Relaxed structures: Co2AlSi2

In Co2AlSi2, one Al atom in 6 was replaced by As or Tl. All runs used one cell of 30 atoms, in which the atoms and the lattice relaxed.

Co2AlSi2 (P-3m1), relaxed in SOGGA (VASP):
{"group": "P-3m1", "cell": {"a": 3.886, "c": 4.574}, "sites": [["Al", "1a", 0, 0, 0], ["Co", "2d", "1/3", "2/3", 0.8391], ["Si", "2d", "1/3", "2/3", 0.3484]]}

As substituting for Al in Co2AlSi2 (P-3m1), 1 in 6, relaxed in r2SCAN (our DFT code):
{"group": "P-31m", "cell": {"a": 6.748, "c": 9.184}, "sites": [["Al", "1b", 0, 0, 0.5], ["Al", "2c", "1/3", "2/3", 0], ["Al", "2d", "1/3", "2/3", 0.5], ["As", "1a", 0, 0, 0], ["Co", "6k", 0, 0.3254, 0.0797], ["Co", "6k", 0, 0.3338, 0.5812], ["Si", "6k", 0, 0.3296, 0.3271], ["Si", "6k", 0, 0.3462, 0.8226]]}

As substituting for Al in Co2AlSi2 (P-3m1), 1 in 6, relaxed in PBEsol (our DFT code):
{"group": "P-31m", "cell": {"a": 6.751, "c": 9.178}, "sites": [["Al", "1b", 0, 0, 0.5], ["Al", "2c", "1/3", "2/3", 0], ["Al", "2d", "1/3", "2/3", 0.5], ["As", "1a", 0, 0, 0], ["Co", "6k", 0, 0.3255, 0.0795], ["Co", "6k", 0, 0.3338, 0.581], ["Si", "6k", 0, 0.3295, 0.3271], ["Si", "6k", 0, 0.3459, 0.8228]]}

As substituting for Al in Co2AlSi2 (P-3m1), 1 in 6, relaxed in SOGGA (VASP):
{"group": "P-31m", "cell": {"a": 6.732, "c": 9.164}, "sites": [["Al", "1b", 0, 0, 0.5], ["Al", "2c", "1/3", "2/3", 0], ["Al", "2d", "1/3", "2/3", 0.5], ["As", "1a", 0, 0, 0], ["Co", "6k", 0, 0.3254, 0.0792], ["Co", "6k", 0, 0.3339, 0.5807], ["Si", "6k", 0, 0.3296, 0.3268], ["Si", "6k", 0, 0.3454, 0.8227]]}

As substituting for Al in Co2AlSi2 (P-3m1), 1 in 6, relaxed in r2SCAN+SOC (our DFT code):
{"group": "P-31m", "cell": {"a": 6.748, "c": 9.184}, "sites": [["Al", "1b", 0, 0, 0.5], ["Al", "2c", "1/3", "2/3", 0], ["Al", "2d", "1/3", "2/3", 0.5], ["As", "1a", 0, 0, 0], ["Co", "6k", 0, 0.3254, 0.0797], ["Co", "6k", 0, 0.3338, 0.5812], ["Si", "6k", 0, 0.3296, 0.3271], ["Si", "6k", 0, 0.3462, 0.8226]]}

As substituting for Al in Co2AlSi2 (P-3m1), 1 in 6, relaxed in HSEsol (our DFT code):
{"group": "P-31m", "cell": {"a": 6.676, "c": 9.076}, "sites": [["Al", "1b", 0, 0, 0.5], ["Al", "2c", "1/3", "2/3", 0], ["Al", "2d", "1/3", "2/3", 0.5], ["As", "1a", 0, 0, 0], ["Co", "6k", 0, 0.3252, 0.0788], ["Co", "6k", 0, 0.3338, 0.5807], ["Si", "6k", 0, 0.3295, 0.3271], ["Si", "6k", 0, 0.3449, 0.8225]]}

As substituting for Al in Co2AlSi2 (P-3m1), 1 in 6, relaxed in HSE06 (our DFT code):
{"group": "P-31m", "cell": {"a": 6.72, "c": 9.126}, "sites": [["Al", "1b", 0, 0, 0.5], ["Al", "2c", "1/3", "2/3", 0], ["Al", "2d", "1/3", "2/3", 0.5], ["As", "1a", 0, 0, 0], ["Co", "6k", 0, 0.3252, 0.079], ["Co", "6k", 0, 0.3337, 0.5809], ["Si", "6k", 0, 0.3294, 0.3271], ["Si", "6k", 0, 0.3454, 0.8225]]}

Tl substituting for Al in Co2AlSi2 (P-3m1), 1 in 6, relaxed in r2SCAN (our DFT code):
{"group": "P-31m", "cell": {"a": 6.845, "c": 9.176}, "sites": [["Al", "1b", 0, 0, 0.5], ["Al", "2c", "1/3", "2/3", 0], ["Al", "2d", "1/3", "2/3", 0.5], ["Co", "6k", 0, 0.3326, 0.5796], ["Co", "6k", 0, 0.3436, 0.0834], ["Si", "6k", 0, 0.3305, 0.3278], ["Si", "6k", 0, 0.3464, 0.8225], ["Tl", "1a", 0, 0, 0]]}

Tl substituting for Al in Co2AlSi2 (P-3m1), 1 in 6, relaxed in PBEsol (our DFT code):
{"group": "P-31m", "cell": {"a": 6.845, "c": 9.168}, "sites": [["Al", "1b", 0, 0, 0.5], ["Al", "2c", "1/3", "2/3", 0], ["Al", "2d", "1/3", "2/3", 0.5], ["Co", "6k", 0, 0.3327, 0.5794], ["Co", "6k", 0, 0.3437, 0.0831], ["Si", "6k", 0, 0.3305, 0.3278], ["Si", "6k", 0, 0.3456, 0.8228], ["Tl", "1a", 0, 0, 0]]}

Tl substituting for Al in Co2AlSi2 (P-3m1), 1 in 6, relaxed in SOGGA (VASP):
{"group": "P-31m", "cell": {"a": 6.824, "c": 9.155}, "sites": [["Al", "1b", 0, 0, 0.5], ["Al", "2c", "1/3", "2/3", 0], ["Al", "2d", "1/3", "2/3", 0.5], ["Co", "6k", 0, 0.3327, 0.5792], ["Co", "6k", 0, 0.3433, 0.0827], ["Si", "6k", 0, 0.3306, 0.3275], ["Si", "6k", 0, 0.3449, 0.8227], ["Tl", "1a", 0, 0, 0]]}

Tl substituting for Al in Co2AlSi2 (P-3m1), 1 in 6, relaxed in r2SCAN+SOC (our DFT code):
{"group": "P-31m", "cell": {"a": 6.843, "c": 9.176}, "sites": [["Al", "1b", 0, 0, 0.5], ["Al", "2c", "1/3", "2/3", 0], ["Al", "2d", "1/3", "2/3", 0.5], ["Co", "6k", 0, 0.3326, 0.5796], ["Co", "6k", 0, 0.3433, 0.0834], ["Si", "6k", 0, 0.3306, 0.3278], ["Si", "6k", 0, 0.3464, 0.8226], ["Tl", "1a", 0, 0, 0]]}

Tl substituting for Al in Co2AlSi2 (P-3m1), 1 in 6, relaxed in HSEsol (our DFT code):
{"group": "P-31m", "cell": {"a": 6.772, "c": 9.068}, "sites": [["Al", "1b", 0, 0, 0.5], ["Al", "2c", "1/3", "2/3", 0], ["Al", "2d", "1/3", "2/3", 0.5], ["Co", "6k", 0, 0.3325, 0.579], ["Co", "6k", 0, 0.3439, 0.083], ["Si", "6k", 0, 0.3301, 0.3278], ["Si", "6k", 0, 0.3461, 0.8225], ["Tl", "1a", 0, 0, 0]]}

Tl substituting for Al in Co2AlSi2 (P-3m1), 1 in 6, relaxed in HSE06 (our DFT code):
{"group": "P-31m", "cell": {"a": 6.819, "c": 9.117}, "sites": [["Al", "1b", 0, 0, 0.5], ["Al", "2c", "1/3", "2/3", 0], ["Al", "2d", "1/3", "2/3", 0.5], ["Co", "6k", 0, 0.3324, 0.5791], ["Co", "6k", 0, 0.3442, 0.0833], ["Si", "6k", 0, 0.3299, 0.3279], ["Si", "6k", 0, 0.3467, 0.8224], ["Tl", "1a", 0, 0, 0]]}
